Relaxed structures: TaGe2

The crystal structure of TaGe2 was changed from P6222 to P4/nmm, MoSi2 type or AlB2 type. The composition was held, and the atoms and the lattice relaxed within each structure's symmetry.

TaGe2 (P6222), relaxed in r2SCAN (our DFT code):
{"group": "P6_222", "cell": {"a": 4.971, "c": 6.742}, "sites": [["Ge", "6i", 0.1636, 0.3272, 0], ["Ta", "3c", 0, 0.5, "2/3"]]}

TaGe2 (P6222), relaxed in optB86b-vdW (VASP):
{"group": "P6_222", "cell": {"a": 5.004, "c": 6.8}, "sites": [["Ge", "6i", 0.1647, 0.3293, 0], ["Ta", "3c", 0, 0.5, "2/3"]]}

TaGe2 (P6222), relaxed in r2SCAN+rVV10 (our DFT code):
{"group": "P6_222", "cell": {"a": 4.954, "c": 6.728}, "sites": [["Ge", "6i", 0.1635, 0.3271, 0], ["Ta", "3c", 0, 0.5, "2/3"]]}

TaGe2 (P6222), relaxed in OFR2 (VASP):
{"group": "P6_222", "cell": {"a": 4.95, "c": 6.723}, "sites": [["Ge", "6i", 0.1636, 0.3271, 0], ["Ta", "3c", 0, 0.5, "2/3"]]}

TaGe2 (P6222), relaxed in HSE06 (our DFT code):
{"group": "P6_222", "cell": {"a": 4.964, "c": 6.733}, "sites": [["Ge", "6i", 0.1635, 0.327, 0], ["Ta", "3c", 0, 0.5, "2/3"]]}

TaGe2 (P6222), relaxed in HISS (our DFT code):
{"group": "P6_222", "cell": {"a": 4.943, "c": 6.695}, "sites": [["Ge", "6i", 0.1631, 0.3263, 0], ["Ta", "3c", 0, 0.5, "2/3"]]}

TaGe2 (P4/nmm), relaxed in r2SCAN (our DFT code):
{"group": "P4/nmm", "origin": 2, "cell": {"a": 3.546, "c": 8.063}, "sites": [["Ge", "2a", 0.25, 0.75, 0], ["Ge", "2c", 0.25, 0.25, 0.3995], ["Ta", "2c", 0.25, 0.25, 0.7428]]}

TaGe2 (P4/nmm), relaxed in PBEsol (our DFT code):
{"group": "P4/nmm", "origin": 2, "cell": {"a": 3.53, "c": 8.018}, "sites": [["Ge", "2a", 0.25, 0.75, 0], ["Ge", "2c", 0.25, 0.25, 0.3992], ["Ta", "2c", 0.25, 0.25, 0.7427]]}

TaGe2 (P4/nmm), relaxed in optB86b-vdW (VASP):
{"group": "P4/nmm", "origin": 2, "cell": {"a": 3.582, "c": 8.065}, "sites": [["Ge", "2a", 0.25, 0.75, 0], ["Ge", "2c", 0.25, 0.25, 0.3965], ["Ta", "2c", 0.25, 0.25, 0.7419]]}

TaGe2 (P4/nmm), relaxed in HSE06 (our DFT code):
{"group": "P4/nmm", "origin": 2, "cell": {"a": 3.538, "c": 8.06}, "sites": [["Ge", "2a", 0.25, 0.75, 0], ["Ge", "2c", 0.25, 0.25, 0.4001], ["Ta", "2c", 0.25, 0.25, 0.743]]}

TaGe2 (I4/mmm), relaxed in r2SCAN (our DFT code):
{"group": "I4/mmm", "cell": {"a": 3.378, "c": 8.459}, "sites": [["Ge", "4e", 0, 0, 0.3362], ["Ta", "2a", 0, 0, 0]]}

TaGe2 (I4/mmm), relaxed in optB86b-vdW (VASP):
{"group": "I4/mmm", "cell": {"a": 3.398, "c": 8.544}, "sites": [["Ge", "4e", 0, 0, 0.3366], ["Ta", "2a", 0, 0, 0]]}

TaGe2 (I4/mmm), relaxed in r2SCAN+rVV10 (our DFT code):
{"group": "I4/mmm", "cell": {"a": 3.367, "c": 8.439}, "sites": [["Ge", "4e", 0, 0, 0.336], ["Ta", "2a", 0, 0, 0]]}

TaGe2 (I4/mmm), relaxed in OFR2 (VASP):
{"group": "I4/mmm", "cell": {"a": 3.367, "c": 8.441}, "sites": [["Ge", "4e", 0, 0, 0.3363], ["Ta", "2a", 0, 0, 0]]}

TaGe2 (I4/mmm), relaxed in HSE06 (our DFT code):
{"group": "I4/mmm", "cell": {"a": 3.371, "c": 8.46}, "sites": [["Ge", "4e", 0, 0, 0.3361], ["Ta", "2a", 0, 0, 0]]}

TaGe2 (I4/mmm), relaxed in HISS (our DFT code):
{"group": "I4/mmm", "cell": {"a": 3.355, "c": 8.42}, "sites": [["Ge", "4e", 0, 0, 0.3358], ["Ta", "2a", 0, 0, 0]]}
